Relaxed structures from a DFT study of F on Te's site in Sb2Te3 (R-3m)

They can include metastable forms and reference structures, such as a clean host or a free molecule. Learned potentials proposed many of the starting structures, and made any amorphous part.

A periodic cell (FSb38Te56, charge +1), relaxed in r2SCAN+rVV10:
95
Lattice="-4.2864 9.8991 -10.3073 -15.0026 3.7122 0 -4.2864 12.3739 10.3073" pbc="T T T"
Sb -12.876 12.428 -8.399
Sb -17.178 12.374 -8.267
Sb -8.587 12.365 -8.319
Te -10.763 11.146 -6.677
Te -15.118 11.198 -6.72
Te -8.587 14.844 -6.66
Te -12.871 14.852 -6.653
Te -4.295 7.381 -6.589
Te -6.473 11.151 -6.56
Te -17.12 14.865 -6.563
Te -10.797 6.14 -3.6
Te -6.429 6.155 -3.594
Te -17.148 9.907 -3.63
Te -12.867 9.91 -3.621
Te -8.61 9.895 -3.6
Te -4.309 9.897 -3.643
Te -15.006 13.623 -3.642
Te -10.714 13.635 -3.636
Te -6.443 13.651 -3.63
Te -17.154 17.322 -3.644
Te -12.861 17.333 -3.644
Te -8.576 17.409 -3.613
Sb -6.449 8.673 -1.961
Sb -17.132 12.398 -1.958
Sb -12.848 12.385 -1.979
Sb -8.547 12.409 -1.968
Sb -19.29 16.086 -1.967
Sb -14.988 16.111 -1.958
Sb -10.68 16.143 -1.969
Sb -6.45 16.155 -1.954
Sb -17.146 19.801 -1.978
Sb -8.558 20.019 -1.983
Sb -8.549 4.924 -1.922
Sb -4.224 4.976 -1.91
Sb -14.993 8.676 -1.931
Sb -10.731 8.671 -1.884
Sb -12.856 19.802 -1.941
Te -10.746 3.71 0.012
Te -6.43 3.707 0.021
Te -2.132 3.682 0.022
Te -12.886 7.4 0.014
Te -8.592 7.413 0.017
Te -4.292 7.428 0.014
Te -15.012 11.133 -0.006
Te -10.722 11.132 0.008
Te -6.431 11.13 0.005
Te -17.151 14.856 0.003
Te -12.86 14.856 0.016
Te -8.58 14.86 0.009
Te -19.297 18.564 0.009
Te -14.998 18.573 -0.012
Te -10.701 18.599 0.015
Te -21.454 22.325 0.007
Te -17.156 22.281 -0.015
Te -12.84 22.269 0.006
Sb -17.199 9.87 1.902
Sb -12.829 9.89 1.898
Sb -12.851 17.293 1.884
Sb -19.36 20.999 1.895
Sb -15.041 21.079 1.913
Sb -10.739 6.189 1.967
Sb -6.449 6.181 1.994
Sb -8.574 9.881 1.981
Sb -4.282 9.904 1.98
Sb -15.013 13.612 1.964
Sb -10.731 13.614 1.982
Sb -6.454 13.596 1.965
Sb -17.16 17.329 1.958
Sb -8.59 17.319 1.955
Sb -10.719 21.03 2.037
Sb -15.024 6.159 2.106
Te -15.012 8.557 3.607
Te -10.723 8.666 3.644
Te -17.139 12.338 3.634
Te -12.869 12.346 3.634
Te -14.974 16.1 3.613
Te -10.722 16.079 3.636
Te -6.431 16.077 3.638
Te -17.158 19.836 3.6
Te -12.782 19.857 3.61
Te -6.424 8.661 3.661
Te -8.576 12.367 3.656
Te -19.278 16.096 3.652
Te -6.454 11.139 6.597
Te -17.121 14.852 6.585
Te -19.291 18.586 6.606
Te -15.01 11.14 6.66
Te -10.716 11.128 6.669
Te -12.823 14.836 6.683
Te -8.477 14.803 6.724
Sb -14.988 13.639 8.333
Sb -6.375 13.585 8.267
Sb -17.192 17.29 8.277
Sb -10.688 13.57 8.39
F -4.26 12.1 9.273

A periodic cell (FSb38Te56, charge -1), relaxed in r2SCAN+rVV10:
95
Lattice="-4.2864 9.8991 -10.3073 -15.0026 3.7122 0 -4.2864 12.3739 10.3073" pbc="T T T"
Sb -8.567 12.365 -8.365
Sb -19.233 15.291 -8.441
Sb -12.95 12.358 -8.289
Sb -17.508 12.621 -8.305
Sb -6.401 8.642 -8.209
Te -15.028 11.131 -6.679
Te -10.685 11.137 -6.676
Te -8.537 14.824 -6.663
Te -12.857 14.86 -6.66
Te -4.298 7.405 -6.57
Te -6.388 11.099 -6.594
Te -17.117 14.897 -6.566
Te -4.284 9.895 -3.651
Te -12.852 17.333 -3.652
Te -17.149 17.354 -3.651
Te -6.413 6.136 -3.567
Te -10.737 6.159 -3.643
Te -17.127 9.895 -3.611
Te -12.831 9.892 -3.616
Te -8.584 9.893 -3.598
Te -14.99 13.606 -3.643
Te -10.702 13.631 -3.642
Te -6.426 13.674 -3.622
Te -8.566 17.389 -3.646
Sb -12.824 4.958 -2.052
Sb -6.361 8.645 -1.977
Sb -8.562 12.345 -1.966
Sb -12.812 12.371 -1.962
Sb -19.311 16.145 -1.955
Sb -14.999 16.096 -1.978
Sb -10.669 16.146 -1.985
Sb -17.148 19.825 -1.973
Sb -12.85 19.801 -1.954
Sb -8.558 20.016 -2.037
Sb -8.546 4.924 -1.908
Sb -14.983 8.681 -1.94
Sb -17.125 12.381 -1.949
Sb -6.449 16.201 -1.925
Sb -4.181 4.908 -1.818
Sb -10.757 8.663 -1.846
Te -2.066 3.644 0.005
Te -10.756 3.716 0.045
Te -6.39 3.698 0.025
Te -12.876 7.409 0.028
Te -8.552 7.42 0.043
Te -4.265 7.425 0.003
Te -14.99 11.129 -0.012
Te -10.699 11.147 -0.014
Te -6.414 11.143 -0.003
Te -17.141 14.858 -0.009
Te -12.854 14.857 -0.012
Te -8.556 14.886 0
Te -19.285 18.574 -0.026
Te -14.984 18.579 -0.035
Te -10.69 18.604 -0.005
Te -17.14 22.291 -0.01
Te -12.804 22.254 0.002
Te -21.464 22.38 0
Sb -10.676 6.207 1.872
Sb -15.013 13.619 1.938
Sb -6.435 13.61 1.923
Sb -17.173 17.335 1.933
Sb -12.857 17.313 1.889
Sb -8.57 17.305 1.903
Sb -15.013 21.061 1.932
Sb -6.41 6.168 1.978
Sb -17.065 9.809 1.986
Sb -12.952 9.829 2.049
Sb -8.59 9.907 1.973
Sb -4.267 9.884 1.971
Sb -10.756 13.623 1.972
Sb -19.347 21.112 1.953
Te -14.997 8.651 3.65
Te -10.703 8.662 3.648
Te -6.41 8.66 3.648
Te -17.13 12.354 3.615
Te -12.844 12.412 3.645
Te -8.565 12.397 3.628
Te -19.268 16.106 3.631
Te -14.984 16.099 3.586
Te -10.708 16.096 3.612
Te -6.42 16.101 3.627
Te -17.154 19.824 3.582
Te -12.861 19.787 3.658
Te -6.457 11.136 6.546
Te -17.093 14.876 6.588
Te -19.258 18.596 6.592
Te -10.703 11.147 6.673
Te -14.997 11.19 6.661
Te -8.477 14.812 6.709
Te -12.803 14.852 6.706
Sb -6.353 13.582 8.226
Sb -14.973 13.616 8.352
Sb -10.655 13.583 8.409
F -4.361 12.111 9.161

A periodic cell (FSb20Te29, charge -1), relaxed in r2SCAN+rVV10:
50
Lattice="10.7161 -3.7122 0 -4.2864 2.4748 -10.3073 0 14.8487 0" pbc="T T T"
Te 4.339 2.391 -10.281
Te -2.199 6.11 -10.284
Te 2.108 6.173 -10.299
Te 6.408 6.188 -10.292
Te 4.295 9.953 -10.289
Te 2.147 13.629 -10.295
Te -2.186 13.699 -10.275
Te -0.054 2.461 -10.228
Sb 6.525 0.576 -8.403
Sb -0.081 12.453 -8.355
Sb 2.063 1.201 -8.313
Sb 4.36 4.827 -8.282
Sb 0.048 4.964 -8.334
Sb -2.232 8.562 -8.326
Sb 6.418 8.65 -8.345
Sb 2.167 8.653 -8.348
Sb -2.482 16.422 -8.284
Sb 4.289 12.38 -8.187
Te 4.256 7.443 -6.652
Te -2.182 11.132 -6.666
Te 2.121 11.13 -6.663
Te 2.141 3.723 -6.609
Te 6.387 3.717 -6.621
Te -0.017 7.447 -6.64
Te 6.369 11.158 -6.562
Te -0.038 14.851 -6.639
Te 4.323 0.012 -6.542
Te -2.137 3.811 -6.473
Te 8.556 9.857 -3.759
Te 2.212 13.549 -3.793
Te 0.02 2.475 -3.734
Te -0.019 9.939 -3.651
Te 6.494 -1.32 -3.618
Te 4.278 2.394 -3.617
Te 8.546 2.495 -3.588
Te 2.122 6.211 -3.628
Te 6.393 6.185 -3.633
Te 4.285 9.901 -3.62
Sb 0.005 12.401 -2.16
Sb 8.621 -2.528 -2.042
Sb 1.986 1.113 -2.037
Sb 6.417 1.196 -1.853
Sb -0.037 4.944 -1.921
Sb 4.203 4.875 -1.92
Sb 8.5 4.998 -1.914
Sb 6.375 8.624 -1.925
Sb 2.153 8.67 -1.865
Sb 4.289 12.342 -1.894
F 0.164 0.102 -1.221
Te 4.269 7.427 -0.014

A periodic cell (FSb20Te29, charge +1), relaxed in HSE06:
50
Lattice="10.7161 -3.7122 0 -4.2864 2.4748 -10.3073 0 14.8487 0" pbc="T T T"
Te -0.002 2.468 -10.258
Te 4.286 2.454 -10.278
Te -2.173 6.164 -10.287
Te 2.135 6.18 -10.288
Te 6.434 6.19 -10.295
Te 0.006 9.899 -10.284
Te 4.319 9.928 -10.267
Te -2.14 13.622 -10.265
Sb -0.057 12.356 -8.466
Sb 2.107 1.282 -8.398
Sb 4.242 4.92 -8.39
Sb -2.1 8.623 -8.404
Sb 2.224 8.645 -8.378
Sb -0.02 4.959 -8.295
Sb 6.439 8.624 -8.323
Sb 4.298 12.343 -8.177
Sb -2.14 16.121 -8.231
Sb 6.391 1.269 -8.144
Te 2.122 3.73 -6.671
Te 6.408 3.657 -6.663
Te 4.286 7.403 -6.673
Te 0.02 7.463 -6.687
Te -2.144 11.108 -6.695
Te 2.193 11.179 -6.689
Te -0.124 14.938 -6.681
Te 6.41 11.112 -6.582
Te 4.219 0.037 -6.536
Te -2.137 3.774 -6.542
Te 0.008 2.495 -3.681
Te 8.574 9.86 -3.719
Te 2.2 13.588 -3.73
Te 6.531 -1.316 -3.597
Te 4.251 2.413 -3.587
Te 8.579 2.502 -3.579
Te 2.135 6.183 -3.606
Te 6.423 6.156 -3.592
Te 4.325 9.881 -3.597
Te 0.032 9.973 -3.595
Sb 0.032 12.438 -2.132
Sb 8.631 -2.511 -2.045
Sb 1.958 1.13 -2.001
Sb 4.207 4.88 -1.963
Sb 6.443 8.642 -1.961
Sb 6.422 1.247 -1.919
Sb -0.014 4.986 -1.921
Sb 8.538 4.98 -1.89
Sb 2.167 8.685 -1.911
Sb 4.354 12.329 -1.865
F 0.186 0.084 -1.144
Te 6.426 11.136 -0.002

A periodic cell (FSb20Te29, charge -1), relaxed in HSE06:
50
Lattice="10.7161 -3.7122 0 -4.2864 2.4748 -10.3073 0 14.8487 0" pbc="T T T"
Te 4.322 2.483 -10.299
Te -2.169 6.188 -10.299
Te 2.113 6.19 -10.295
Te 6.418 6.208 -10.289
Te 4.293 9.925 -10.29
Te 2.15 13.634 -10.299
Te -2.165 13.69 -10.272
Te -0.021 2.47 -10.227
Sb 6.569 0.411 -8.381
Sb 2.047 1.206 -8.36
Sb 0.106 5.024 -8.383
Sb 6.414 8.632 -8.364
Sb 2.18 8.676 -8.373
Sb -0.107 12.512 -8.381
Sb 4.352 4.868 -8.276
Sb -2.235 8.594 -8.291
Sb -2.5 16.42 -8.223
Sb 4.247 12.317 -8.145
Te 2.142 3.74 -6.653
Te -0.005 7.453 -6.676
Te 4.27 7.479 -6.687
Te 2.108 11.114 -6.675
Te -2.169 11.176 -6.696
Te 4.349 -0.035 -6.598
Te 6.395 3.767 -6.64
Te 6.362 11.157 -6.571
Te 0.04 14.832 -6.643
Te -2.121 3.805 -6.477
Te 8.567 9.893 -3.753
Te 0.036 2.491 -3.706
Te 2.231 13.582 -3.75
Te 6.516 -1.311 -3.563
Te 4.252 2.423 -3.594
Te 8.557 2.49 -3.555
Te 2.124 6.228 -3.596
Te 6.406 6.198 -3.615
Te -0.013 9.946 -3.636
Te 4.285 9.907 -3.586
Sb 8.631 -2.564 -2.079
Sb 2.145 1.216 -2.134
Sb -0.015 12.572 -2.123
Sb 8.543 5.045 -1.974
Sb 4.158 4.913 -1.857
Sb -0.024 4.973 -1.932
Sb 6.31 8.567 -1.896
Sb 2.095 8.714 -1.913
Sb 4.306 12.332 -1.849
Sb 6.515 1.16 -1.749
F -0.056 14.609 -1.209
Te 4.275 7.432 -0.038

A periodic cell (FSb20Te29, charge +1), relaxed in DD-RSH-CAM:
50
Lattice="10.7161 -3.7122 0 -4.2864 2.4748 -10.3073 0 14.8487 0" pbc="T T T"
Te 4.297 2.446 -10.279
Te -0.014 2.466 -10.257
Te -2.18 6.15 -10.286
Te 2.129 6.179 -10.286
Te 6.432 6.192 -10.295
Te 0.008 9.895 -10.288
Te 4.323 9.942 -10.268
Te -2.15 13.634 -10.263
Sb 2.109 1.271 -8.382
Sb 4.248 4.923 -8.377
Sb -2.109 8.626 -8.395
Sb 2.217 8.649 -8.369
Sb -0.045 12.362 -8.446
Sb -0.023 4.953 -8.288
Sb 6.437 8.631 -8.318
Sb 4.288 12.342 -8.171
Sb -2.133 16.12 -8.221
Sb 6.396 1.29 -8.123
Te 2.124 3.727 -6.653
Te 4.283 7.4 -6.653
Te 0.021 7.469 -6.669
Te -2.138 11.108 -6.675
Te 2.167 11.183 -6.666
Te -0.116 14.929 -6.654
Te 6.405 3.684 -6.629
Te 6.411 11.116 -6.56
Te 4.211 0.042 -6.508
Te -2.146 3.773 -6.51
Te 8.579 9.859 -3.752
Te 2.21 13.579 -3.766
Te 0.012 2.495 -3.713
Te 6.537 -1.319 -3.624
Te 4.246 2.404 -3.599
Te 8.576 2.501 -3.596
Te 6.422 6.15 -3.615
Te 2.137 6.188 -3.627
Te 4.321 9.884 -3.618
Te 0.032 9.967 -3.622
Sb 0.033 12.432 -2.138
Sb 8.639 -2.52 -2.048
Sb 1.964 1.126 -2.008
Sb 4.212 4.886 -1.964
Sb 6.445 8.645 -1.971
Sb 6.42 1.238 -1.924
Sb -0.011 4.979 -1.932
Sb 8.544 4.982 -1.898
Sb 2.162 8.686 -1.919
Sb 4.349 12.339 -1.884
F 0.187 0.074 -1.173
Te 6.441 11.132 -0.003

A periodic cell (FSb20Te29, charge -1), relaxed in DD-RSH-CAM:
50
Lattice="10.7161 -3.7122 0 -4.2864 2.4748 -10.3073 0 14.8487 0" pbc="T T T"
Te 4.335 2.427 -10.283
Te -2.188 6.139 -10.284
Te 2.124 6.187 -10.294
Te 6.413 6.196 -10.289
Te 4.301 9.961 -10.288
Te 2.146 13.629 -10.299
Te -2.183 13.71 -10.273
Te -0.033 2.469 -10.23
Sb 6.555 0.54 -8.398
Sb 0.072 4.996 -8.353
Sb 2.165 8.68 -8.37
Sb 6.416 8.656 -8.354
Sb -0.073 12.482 -8.353
Sb 2.08 1.206 -8.31
Sb 4.36 4.862 -8.268
Sb -2.218 8.592 -8.297
Sb -2.455 16.415 -8.278
Sb 4.283 12.37 -8.179
Te -0.004 7.45 -6.657
Te 4.259 7.466 -6.679
Te 2.113 11.142 -6.675
Te -2.178 11.154 -6.675
Te 4.331 0.01 -6.551
Te 2.13 3.727 -6.621
Te 6.392 3.722 -6.634
Te 6.375 11.164 -6.572
Te -0.018 14.857 -6.63
Te -2.124 3.809 -6.478
Te 8.535 9.862 -3.777
Te 2.232 13.579 -3.798
Te 0.034 2.476 -3.714
Te 6.523 -1.321 -3.592
Te 4.272 2.403 -3.586
Te 8.556 2.488 -3.564
Te 2.133 6.216 -3.597
Te 6.392 6.185 -3.622
Te -0.014 9.931 -3.65
Te 4.284 9.915 -3.613
Sb 8.637 -2.573 -2.052
Sb 2.13 1.199 -2.089
Sb -0.008 12.536 -2.129
Sb 4.205 4.93 -1.872
Sb -0.022 4.951 -1.923
Sb 8.535 5.027 -1.941
Sb 6.339 8.618 -1.916
Sb 2.103 8.72 -1.911
Sb 4.292 12.361 -1.887
Sb 6.485 1.17 -1.795
F -0.062 14.619 -1.264
Te 4.268 7.439 -0.009
